Crystal record: ZrVSiN (R3m)

This crystal was modelled from ZrNbSiN (R3m; itself made from ZrTaCN by substitution) by replacing Nb by V.

LDA: plane-wave DFT, gave the structure
MACE-MPA-0: machine-learned potential, relaxed for itself
r2SCAN: meta-GGA DFT, relaxed for itself

Computing times, on virtual CPUs of a shared Intel Xeon (Granite Rapids) server
Method | k-points | One run
LDA | 12×12×12 | 1.9 min on 1 CPU
r2SCAN | 12×12×12 | 2 min on 1 CPU
MACE-MPA-0 | n/a | under 1 s on 1 CPU
One run is the wall time to compute the 4-atom cell from scratch, at fixed geometry with those k-points, plus any analysis of its bands, orbitals and charges, which differs between methods.

A machine-learned potential finds that this structure, once disturbed, distorts and gains at least 29 meV per atom. The density of states is a broadened average over interpolated bands, and can be 20% or more from the value at the Fermi level itself. The Fermi velocity is from interpolated bands, which at times puts it 10 to 20% too low.

The crystal is trigonal (R3m). Its primitive cell in POSCAR format:
ZrVSiN
1.0
-3.0751 0 0
1.5376 -2.6631 0
1.5376 0.8877 6.2997
N Si Zr V
1 1 1 1
Direct
0.9796 0.4898 0.4694
0.019 0.0095 0.0286
0.4527 0.2264 0.6791
0.5486 0.7743 0.3229

Formation energy (eV/atom): LDA gives −1.035, MACE-MPA-0 gives −0.775, r2SCAN gives −0.850
Volume per atom (Å³): LDA gives 12.90, MACE-MPA-0 gives 13.63, r2SCAN gives 13.48
Bulk modulus (GPa): MACE-MPA-0 gives 124
Density of states at E_F (states/eV per atom): LDA gives 0.63, r2SCAN gives 0.53
Highest phonon at Γ (cm⁻¹): LDA gives 591, MACE-MPA-0 gives 328
Mean Fermi velocity (10⁵ m/s): LDA gives 3.3, r2SCAN gives 3.2

It has no band gap in LDA, and the states at the Fermi level are mainly V d and Zr d.

At 0 K, LDA finds no imaginary vibration at the zone centre, though MACE-MPA-0 finds it unstable, with imaginary vibration in a supercell of 16 atoms (down to 130i cm⁻¹).